Relaxed structures: Ba3HfSn2O9

One point defect at a time was put into Ba3HfSn2O9: O vacancy (site 4 of 4); Sn vacancy; H interstitial. The perfect cell has 30 atoms. Its lattice was held, and the atoms relaxed.

Ba3HfSn2O9 (P4/mmm), relaxed in r2SCAN (VASP):
{"group": "P4/mmm", "cell": {"a": 4.151, "c": 12.399}, "sites": [["Ba", "1a", 0, 0, 0], ["Ba", "2g", 0, 0, 0.3318], ["Hf", "1d", 0.5, 0.5, 0.5], ["O", "1c", 0.5, 0.5, 0], ["O", "2e", 0, 0.5, 0.5], ["O", "2h", 0.5, 0.5, 0.3326], ["O", "4i", 0, 0.5, 0.1666], ["Sn", "2h", 0.5, 0.5, 0.1664]]}

A neutral O vacancy (site 4 of 4) in Ba3HfSn2O9 (P4/mmm), 30-atom cell, relaxed in r2SCAN (VASP):
{"group": "I4/mmm", "cell": {"a": 5.87, "c": 24.797}, "sites": [["Ba", "4c", 0, 0.5, 0], ["Ba", "8g", 0, 0.5, 0.1655], ["Hf", "4e", 0, 0, 0.2492], ["O", "2b", 0, 0, 0.5], ["O", "4e", 0, 0, 0.1648], ["O", "4e", 0, 0, 0.3334], ["O", "8f", 0.25, 0.25, 0.25], ["O", "16m", 0.2483, 0.2483, 0.418], ["Sn", "4e", 0, 0, 0.0802], ["Sn", "4e", 0, 0, 0.4169]]}

A neutral O vacancy (site 4 of 4) in Ba3HfSn2O9 (P4/mmm), 30-atom cell, relaxed in PBEsol (VASP):
{"group": "I4/mmm", "cell": {"a": 5.853, "c": 24.708}, "sites": [["Ba", "4c", 0, 0.5, 0], ["Ba", "8g", 0, 0.5, 0.1656], ["Hf", "4e", 0, 0, 0.2508], ["O", "2a", 0, 0, 0], ["O", "4e", 0, 0, 0.167], ["O", "4e", 0, 0, 0.3349], ["O", "8f", 0.25, 0.25, 0.25], ["O", "16m", 0.2485, 0.2485, 0.0818], ["Sn", "4e", 0, 0, 0.0832], ["Sn", "4e", 0, 0, 0.4193]]}

A neutral H interstitial in Ba3HfSn2O9 (P4/mmm), 30-atom cell, relaxed in r2SCAN (VASP):
{"group": "Fmm2", "cell": {"a": 8.302, "b": 24.797, "c": 8.302}, "sites": [["Ba", "8c", 0, 0.0887, 0.2521], ["Ba", "8c", 0, 0.0915, 0.7521], ["Ba", "8c", 0, 0.2495, 0.251], ["H", "4a", 0, 0, 0.6006], ["Hf", "8d", 0.2346, 0, 0.9946], ["O", "4a", 0, 0, 0.0373], ["O", "4a", 0, 0, 0.4832], ["O", "8b", 0.25, 0.25, 0.0008], ["O", "8c", 0, 0.1653, 0.9978], ["O", "8c", 0, 0.1656, 0.5053], ["O", "8d", 0.2156, 0, 0.7475], ["O", "16e", 0.2454, 0.1657, 0.251], ["O", "16e", 0.2498, 0.0816, 0.4991], ["Sn", "16e", 0.2499, 0.1669, 0.5011]]}

A neutral H interstitial in Ba3HfSn2O9 (P4/mmm), 30-atom cell, relaxed in PBEsol (VASP):
{"group": "Fmm2", "cell": {"a": 8.277, "b": 24.708, "c": 8.277}, "sites": [["Ba", "8c", 0, 0.0891, 0.2524], ["Ba", "8c", 0, 0.0916, 0.7516], ["Ba", "8c", 0, 0.2495, 0.2509], ["H", "4a", 0, 0, 0.599], ["Hf", "8d", 0.2341, 0, 0.9946], ["O", "4a", 0, 0, 0.0468], ["O", "4a", 0, 0, 0.4789], ["O", "8b", 0.25, 0.25, 0.0006], ["O", "8c", 0, 0.1654, 0.9935], ["O", "8c", 0, 0.1656, 0.5095], ["O", "8d", 0.2076, 0, 0.7474], ["O", "16e", 0.2409, 0.1656, 0.2509], ["O", "16e", 0.2497, 0.0816, 0.9989], ["Sn", "16e", 0.25, 0.1668, 0.501]]}
